Relaxed structures: PbCdSe2

In PbCdSe2, every Pb atom was replaced by Mg, Zn or Sn. Each began in the structure of PbCdSe2, and the atoms and the lattice relaxed within its symmetry.

SnCdSe2 (R3m), unstable to distortion according to a learned potential, relaxed in PBEsol (VASP):
{"group": "R3m", "cell": {"a": 4.263, "c": 24.543}, "sites": [["Cd", "3a", 0, 0, 0.5017], ["Se", "3a", 0, 0, 0.133], ["Se", "3a", 0, 0, 0.6128], ["Sn", "3a", 0, 0, 0.0025]]}

SnCdSe2 (R3m), held on the lattice of PbCdSe2, relaxed in PBEsol (VASP):
{"group": "R3m", "cell": {"a": 4.338, "c": 24.258}, "sites": [["Cd", "3a", 0, 0, 0.4991], ["Se", "3a", 0, 0, 0.3865], ["Se", "3a", 0, 0, 0.8664], ["Sn", "3a", 0, 0, 0.998]]}
